Relaxed structures: Sr2Mg4Sn3Ge

In Sr2Mg4Sn3Ge, one Sn atom in 9 (4-fold site) was replaced by As or Sb. All runs used one cell of 30 atoms, in which the atoms and the lattice relaxed.

Sr2Mg4Sn3Ge (C222), relaxed in PBEsol (VASP):
{"group": "C222", "cell": {"a": 6.63, "b": 6.642, "c": 11.978}, "sites": [["Ge", "2d", 0, 0, 0.5], ["Mg", "2a", 0, 0, 0], ["Mg", "2b", 0, 0.5, 0], ["Mg", "4k", 0.25, 0.25, 0.372], ["Sn", "2c", 0, 0.5, 0.5], ["Sn", "4k", 0.25, 0.25, 0.1427], ["Sr", "4k", 0.25, 0.25, 0.7381]]}

As substituting for Sn (4-fold site) in Sr2Mg4Sn3Ge (C222), 1 in 9, relaxed in PBEsol (VASP):
{"group": "C222", "cell": {"a": 6.642, "b": 19.94, "c": 11.814}, "sites": [["As", "2c", 0, 0.5, 0.5], ["Ge", "2d", 0, 0, 0.5], ["Ge", "4h", 0, 0.3233, 0.5], ["Mg", "2a", 0, 0, 0], ["Mg", "2b", 0, 0.5, 0], ["Mg", "4g", 0, 0.1641, 0], ["Mg", "4g", 0, 0.3362, 0], ["Mg", "4k", 0.25, 0.25, 0.3637], ["Mg", "8l", 0.2336, 0.4162, 0.6153], ["Sn", "4h", 0, 0.1711, 0.5], ["Sn", "4k", 0.25, 0.25, 0.1361], ["Sn", "8l", 0.2479, 0.418, 0.8514], ["Sr", "4k", 0.25, 0.25, 0.7401], ["Sr", "8l", 0.2403, 0.0824, 0.267]]}

Sb substituting for Sn (4-fold site) in Sr2Mg4Sn3Ge (C222), 1 in 9, relaxed in PBEsol (VASP):
{"group": "C222", "cell": {"a": 6.657, "b": 20.03, "c": 11.896}, "sites": [["Ge", "2d", 0, 0, 0.5], ["Ge", "4h", 0, 0.3261, 0.5], ["Mg", "2a", 0, 0, 0], ["Mg", "2b", 0, 0.5, 0], ["Mg", "4g", 0, 0.165, 0], ["Mg", "4g", 0, 0.3351, 0], ["Mg", "4k", 0.25, 0.25, 0.3644], ["Mg", "8l", 0.2497, 0.4131, 0.6226], ["Sb", "2c", 0, 0.5, 0.5], ["Sn", "4h", 0, 0.1723, 0.5], ["Sn", "4k", 0.25, 0.25, 0.1373], ["Sn", "8l", 0.249, 0.4176, 0.8548], ["Sr", "4k", 0.25, 0.25, 0.7423], ["Sr", "8l", 0.2463, 0.0826, 0.2631]]}
